Relaxed structures: VWTaC3

Films of VWTaC3 with (11-20) faces were cut to different thicknesses. Each has the bulk's composition, and bare surfaces. The in-plane lattice was held at the bulk's, and all atoms relaxed.

VWTaC3 (P3m1), relaxed in r2SCAN:
{"group": "P3m1", "cell": {"a": 3.069, "c": 7.481}, "sites": [["C", "1a", 0, 0, 0.5042], ["C", "1b", "1/3", "2/3", 0.1552], ["C", "1c", "2/3", "1/3", 0.8411], ["Ta", "1c", "2/3", "1/3", 0.3271], ["V", "1a", 0, 0, 0.9987], ["W", "1b", "1/3", "2/3", 0.6737]]}

VWTaC3 (P3m1), relaxed in r2SCAN+SOC:
{"group": "P3m1", "cell": {"a": 3.068, "c": 7.481}, "sites": [["C", "1a", 0, 0, 0.5041], ["C", "1b", "1/3", "2/3", 0.1553], ["C", "1c", "2/3", "1/3", 0.841], ["Ta", "1c", "2/3", "1/3", 0.3271], ["V", "1a", 0, 0, 0.9988], ["W", "1b", "1/3", "2/3", 0.6736]]}

The (11-20) surface of VWTaC3 (P3m1), 4.6 Å film, relaxed in r2SCAN:
18
Lattice="7.4808 0 0 0 5.3161 0 0 0 16.0527" pbc="T T F"
C 3.687 2.591 6.4
C 6.318 0.906 6.51
C 1.234 4.437 6.48
Ta 5.008 4.414 6.584
W 2.471 0.854 6.713
V 0.01 2.716 6.725
V 7.437 0.05 8.026
C 1.182 1.795 8.026
Ta 5.029 1.766 8.026
W 2.444 3.546 8.026
C 6.274 3.586 8.026
C 3.765 5.265 8.026
W 2.471 0.854 9.34
V 0.01 2.716 9.328
C 6.318 0.906 9.543
Ta 5.008 4.414 9.468
C 1.234 4.437 9.572
C 3.687 2.591 9.653

The (11-20) surface of VWTaC3 (P3m1), 4.6 Å film, relaxed in PBEsol:
18
Lattice="7.4375 0 0 0 5.2876 0 0 0 16.0527" pbc="T T F"
C 3.662 2.587 6.409
C 6.288 0.909 6.506
C 1.214 4.414 6.483
Ta 4.987 4.393 6.592
W 2.444 0.85 6.71
V 0.014 2.69 6.728
V 7.403 0.04 8.026
C 1.174 1.778 8.026
Ta 5 1.758 8.026
W 2.44 3.519 8.026
C 6.248 3.564 8.026
C 3.737 5.242 8.026
W 2.444 0.85 9.342
V 0.014 2.69 9.325
C 6.288 0.909 9.546
Ta 4.987 4.393 9.461
C 3.662 2.587 9.643
C 1.214 4.414 9.57

The (11-20) surface of VWTaC3 (P3m1), 6.1 Å film, relaxed in r2SCAN:
24
Lattice="7.4808 0 0 0 5.3161 0 0 0 17.579" pbc="T T F"
C 3.702 2.617 6.415
C 1.208 4.46 6.439
C 6.302 0.851 6.51
Ta 4.994 4.429 6.598
W 2.419 0.826 6.753
V 0.091 2.756 6.777
W 2.462 3.515 7.842
V 7.444 0.02 7.86
Ta 5.041 1.787 7.913
C 1.202 1.765 8.028
C 6.286 3.589 7.988
C 3.733 5.282 8.017
C 6.286 0.931 9.591
C 3.733 2.624 9.562
C 1.202 4.423 9.551
W 2.462 0.857 9.737
V 7.444 2.678 9.719
Ta 5.041 4.445 9.666
V 0.091 0.098 10.802
W 2.419 3.484 10.826
Ta 4.994 1.771 10.981
C 1.208 1.802 11.14
C 6.302 3.509 11.069
C 3.702 5.275 11.164

The (11-20) surface of VWTaC3 (P3m1), 6.1 Å film, relaxed in PBEsol:
24
Lattice="7.4375 0 0 0 5.2876 0 0 0 17.579" pbc="T T F"
C 3.672 2.599 6.409
C 6.284 0.871 6.513
C 1.199 4.434 6.466
Ta 4.974 4.401 6.608
W 2.411 0.847 6.758
V 0.069 2.702 6.788
V 7.407 0.012 7.905
Ta 5.006 1.774 7.926
W 2.449 3.505 7.877
C 6.258 3.563 8.005
C 3.711 5.258 8.022
C 1.185 1.759 8.055
C 1.185 4.403 9.524
C 6.258 0.919 9.574
C 3.711 2.614 9.557
W 2.449 0.861 9.702
V 7.407 2.656 9.674
Ta 5.006 4.418 9.653
V 0.069 0.058 10.791
W 2.411 3.491 10.821
Ta 4.974 1.758 10.971
C 1.199 1.79 11.113
C 6.284 3.515 11.066
C 3.672 5.242 11.17

The (11-20) surface of VWTaC3 (P3m1), 7.6 Å film, relaxed in r2SCAN:
30
Lattice="7.4808 0 0 0 5.3161 0 0 0 19.1053" pbc="T T F"
C 3.7 2.615 6.388
C 1.188 4.471 6.384
C 6.314 0.874 6.504
Ta 4.926 4.413 6.563
W 2.42 0.846 6.711
V 0.073 2.812 6.732
V 7.372 0.099 7.825
W 2.403 3.575 7.826
Ta 5.001 1.804 7.932
C 1.217 1.762 8.018
C 6.298 3.587 7.964
C 3.743 5.277 8
W 2.512 0.645 9.553
C 6.337 0.891 9.553
V 0.154 2.581 9.553
C 3.752 2.596 9.553
C 1.287 4.341 9.553
Ta 5.117 4.416 9.553
C 1.217 1.762 11.087
C 6.298 3.587 11.141
C 3.743 5.277 11.105
Ta 5.001 1.804 11.173
V 7.372 0.099 11.281
W 2.403 3.575 11.279
W 2.42 0.846 12.395
V 0.073 2.812 12.373
Ta 4.926 4.413 12.543
C 6.314 0.874 12.602
C 3.7 2.615 12.718
C 1.188 4.471 12.722

The (11-20) surface of VWTaC3 (P3m1), 7.6 Å film, relaxed in PBEsol:
30
Lattice="7.4375 0 0 0 5.2876 0 0 0 19.1053" pbc="T T F"
C 3.671 2.597 6.385
C 1.183 4.431 6.412
C 6.308 0.892 6.516
Ta 4.942 4.392 6.593
W 2.413 0.855 6.719
V 0.056 2.733 6.764
V 7.368 0.055 7.899
Ta 4.982 1.781 7.943
W 2.404 3.551 7.86
C 1.201 1.756 8.047
C 6.268 3.555 8.003
C 3.715 5.258 8.007
W 2.472 0.729 9.553
C 6.29 0.892 9.553
V 0.068 2.628 9.553
C 3.701 2.606 9.553
C 1.248 4.347 9.553
Ta 5.042 4.398 9.553
C 1.201 1.756 11.059
C 6.268 3.555 11.103
C 3.715 5.258 11.098
V 7.368 0.055 11.206
Ta 4.982 1.781 11.162
W 2.404 3.551 11.245
V 0.056 2.733 12.341
W 2.413 0.855 12.387
Ta 4.942 4.392 12.512
C 6.308 0.892 12.589
C 3.671 2.597 12.72
C 1.183 4.431 12.694

The (11-20) surface of VWTaC3 (P3m1), 9.2 Å film, relaxed in r2SCAN:
36
Lattice="7.4808 0 0 0 5.3161 0 0 0 20.6316" pbc="T T F"
C 3.693 2.597 6.409
C 1.191 4.447 6.45
C 6.346 0.894 6.5
Ta 5.058 4.454 6.588
W 2.399 0.806 6.734
V 0.051 2.719 6.768
W 2.519 3.507 7.796
Ta 5.05 1.772 7.903
C 1.18 1.802 8.015
C 6.293 3.567 7.995
C 3.748 5.286 7.974
V 7.464 5.308 7.988
W 2.397 0.846 9.521
V 0.001 2.743 9.539
C 3.683 2.655 9.55
Ta 5.021 4.428 9.54
C 6.286 0.907 9.563
C 1.208 4.423 9.578
V 0.001 0.085 11.093
C 1.208 1.765 11.053
Ta 5.021 1.77 11.092
W 2.397 3.504 11.111
C 6.286 3.565 11.069
C 3.683 5.313 11.082
C 6.293 0.909 12.637
V 7.464 2.65 12.644
C 1.18 4.46 12.617
C 3.748 2.628 12.657
Ta 5.05 4.43 12.728
W 2.519 0.849 12.835
V 0.051 0.061 13.864
W 2.399 3.464 13.897
Ta 5.058 1.796 14.043
C 6.346 3.552 14.132
C 1.191 1.789 14.182
C 3.693 5.255 14.223

The (11-20) surface of VWTaC3 (P3m1), 9.2 Å film, relaxed in PBEsol:
36
Lattice="7.4375 0 0 0 5.2876 0 0 0 20.6316" pbc="T T F"
C 3.663 2.589 6.414
C 6.314 0.901 6.5
C 1.186 4.431 6.464
Ta 5.019 4.419 6.604
W 2.397 0.836 6.742
V 0.036 2.679 6.778
Ta 5.006 1.764 7.937
W 2.467 3.509 7.862
V 7.422 0.005 8.016
C 1.167 1.782 8.038
C 6.268 3.545 8.015
C 3.723 5.259 7.989
W 2.408 0.848 9.528
V 0.002 2.69 9.547
Ta 5.001 4.405 9.546
C 6.271 0.895 9.566
C 3.668 2.64 9.553
C 1.201 4.391 9.574
V 0.002 0.047 11.084
C 1.201 1.747 11.058
Ta 5.001 1.762 11.086
W 2.408 3.492 11.104
C 6.271 3.538 11.065
C 3.668 5.284 11.079
C 6.268 0.901 12.617
C 3.723 2.615 12.643
V 7.422 2.649 12.616
C 1.167 4.425 12.594
Ta 5.006 4.408 12.694
W 2.467 0.866 12.77
V 0.036 0.035 13.853
W 2.397 3.48 13.89
Ta 5.019 1.775 14.028
C 6.314 3.545 14.131
C 1.186 1.787 14.167
C 3.663 5.233 14.218

The (11-20) surface of VWTaC3 (P3m1), 9.2 Å film, relaxed in r2SCAN+SOC:
36
Lattice="7.4805 0 0 0 5.3144 0 0 0 20.6316" pbc="T T F"
C 3.702 2.596 6.406
C 6.342 0.899 6.484
C 1.188 4.44 6.458
Ta 5.081 4.475 6.582
W 2.393 0.782 6.732
V 0.048 2.704 6.772
W 2.545 3.478 7.777
Ta 5.063 1.766 7.909
C 1.176 1.805 8.015
C 6.289 3.568 7.998
V 0.01 5.287 8.038
C 3.742 5.282 7.977
W 2.386 0.877 9.526
C 3.675 2.661 9.539
Ta 5.004 4.429 9.535
C 6.279 0.911 9.565
V 7.465 2.749 9.552
C 1.198 4.433 9.579
C 3.675 0.004 11.092
V 7.465 0.092 11.079
C 1.198 1.776 11.052
Ta 5.004 1.772 11.096
W 2.386 3.534 11.106
C 6.279 3.568 11.067
C 6.289 0.911 12.633
V 0.01 2.629 12.593
C 1.176 4.462 12.617
C 3.742 2.625 12.655
Ta 5.063 4.423 12.723
W 2.545 0.821 12.854
V 0.048 0.047 13.86
W 2.393 3.439 13.9
Ta 5.081 1.818 14.05
C 6.342 3.556 14.148
C 1.188 1.783 14.174
C 3.702 5.254 14.225
